Relaxed structures: MoSiC2

Biaxial strain was applied to MoSiC2 in the (11-20) plane. Positive strain is tensile. Indices refer to the conventional cell of the ordered crystal (P3m1). The atoms and the rest of the lattice relaxed, so that the only stress is the imposed one.

MoSiC2 (P3m1), +1.5% biaxial strain in the (11-20) plane, relaxed in PBEsol (GPAW):
{"group": "Cm", "cell": {"a": 5.45, "b": 3.062, "c": 16.713, "beta": 90.0}, "sites": [["C", "2a", 0.0044, 0, 0.3894], ["C", "2a", 0.1641, 0.5, 0.6947], ["C", "2a", 0.1682, 0.5, 0.0552], ["C", "2a", 0.3365, 0, 0.5417], ["C", "2a", 0.3373, 0, 0.2062], ["C", "2a", 0.4916, 0.5, 0.8768], ["Mo", "2a", 0.1639, 0.5, 0.8213], ["Mo", "2a", 0.3314, 0, 0.3329], ["Mo", "2a", 0.4955, 0.5, 0.9939], ["Si", "2a", 0.0055, 0, 0.5052], ["Si", "2a", 0.1677, 0.5, 0.1702], ["Si", "2a", 0.334, 0, 0.6589]]}

MoSiC2 (P3m1), +3% biaxial strain in the (11-20) plane, relaxed in PBEsol (GPAW):
{"group": "Cm", "cell": {"a": 5.53, "b": 3.029, "c": 16.96, "beta": 90.0}, "sites": [["C", "2a", 0.0064, 0, 0.3895], ["C", "2a", 0.1638, 0.5, 0.6951], ["C", "2a", 0.1691, 0.5, 0.0551], ["C", "2a", 0.3394, 0, 0.2061], ["C", "2a", 0.341, 0, 0.5419], ["C", "2a", 0.4845, 0.5, 0.877], ["Mo", "2a", 0.162, 0.5, 0.8213], ["Mo", "2a", 0.327, 0, 0.3326], ["Mo", "2a", 0.491, 0.5, 0.9938], ["Si", "2a", 0.0118, 0, 0.5051], ["Si", "2a", 0.1678, 0.5, 0.17], ["Si", "2a", 0.3363, 0, 0.6588]]}

MoSiC2 (P3m1), +4.5% biaxial strain in the (11-20) plane, relaxed in PBEsol (GPAW):
{"group": "Cm", "cell": {"a": 5.611, "b": 3.002, "c": 17.207, "beta": 90.0}, "sites": [["C", "2a", 0.0075, 0, 0.3895], ["C", "2a", 0.1651, 0.5, 0.6956], ["C", "2a", 0.1677, 0.5, 0.0545], ["C", "2a", 0.3395, 0, 0.2058], ["C", "2a", 0.3453, 0, 0.5422], ["C", "2a", 0.4808, 0.5, 0.8772], ["Mo", "2a", 0.162, 0.5, 0.8216], ["Mo", "2a", 0.322, 0, 0.3323], ["Mo", "2a", 0.4868, 0.5, 0.9936], ["Si", "2a", 0.0174, 0, 0.5052], ["Si", "2a", 0.1663, 0.5, 0.1697], ["Si", "2a", 0.3396, 0, 0.6589]]}

MoSiC2 (P3m1), +4.5% biaxial strain in the (11-20) plane, other dimensions held, relaxed in PBEsol (GPAW):
{"group": "Cm", "cell": {"a": 5.611, "b": 3.1, "c": 17.207, "beta": 90.0}, "sites": [["C", "2a", 0.0064, 0, 0.3882], ["C", "2a", 0.1646, 0.5, 0.696], ["C", "2a", 0.1673, 0.5, 0.0534], ["C", "2a", 0.3374, 0, 0.2057], ["C", "2a", 0.3388, 0, 0.5417], ["C", "2a", 0.4889, 0.5, 0.8771], ["Mo", "2a", 0.1639, 0.5, 0.823], ["Mo", "2a", 0.3296, 0, 0.333], ["Mo", "2a", 0.4922, 0.5, 0.9935], ["Si", "2a", 0.0082, 0, 0.5051], ["Si", "2a", 0.1673, 0.5, 0.1697], ["Si", "2a", 0.3354, 0, 0.6599]]}
